Relaxed structures: HfGeO4

Films of HfGeO4 with (100) faces were cut to different thicknesses. Each has the bulk's composition, and bare surfaces. Indices refer to the conventional cell of the ordered crystal (Cmmm). The in-plane lattice was held at the bulk's, and all atoms relaxed.

The (100) surface of HfGeO4 (Cmmm), 6.6 Å film, relaxed in PBE (GPAW):
12
Lattice="3.0782 0 0 0 6.7188 0 0 0 19.0146" pbc="T T F"
O 1.539 3.359 6.345
Hf 0 3.359 7.537
O 0 1.196 7.773
O 0 5.523 7.773
Ge 1.539 0 8.13
O 1.539 3.359 9.097
O 1.539 0 9.917
Ge 1.539 3.359 10.885
O 0 2.163 11.241
O 0 4.555 11.241
Hf 0 0 11.477
O 1.539 0 12.67

The (100) surface of HfGeO4 (Cmmm), 13.1 Å film, relaxed in PBE (GPAW):
24
Lattice="3.0782 0 0 0 6.7188 0 0 0 25.5786" pbc="T T F"
O 1.539 3.359 6.407
Hf 0 3.359 7.609
O 0 1.185 7.716
O 0 5.533 7.716
Ge 1.539 0 8.016
O 1.539 3.359 9.144
O 1.539 0 9.829
Ge 1.539 3.359 10.986
O 0 2.109 11.105
O 0 4.61 11.105
Hf 0 0 11.273
O 1.539 0 12.596
O 1.539 3.359 12.983
Hf 0 3.359 14.306
O 0 1.251 14.474
O 0 5.468 14.474
Ge 1.539 0 14.593
O 1.539 3.359 15.75
O 1.539 0 16.434
Ge 1.539 3.359 17.562
O 0 2.174 17.863
O 0 4.545 17.863
Hf 0 0 17.969
O 1.539 0 19.172
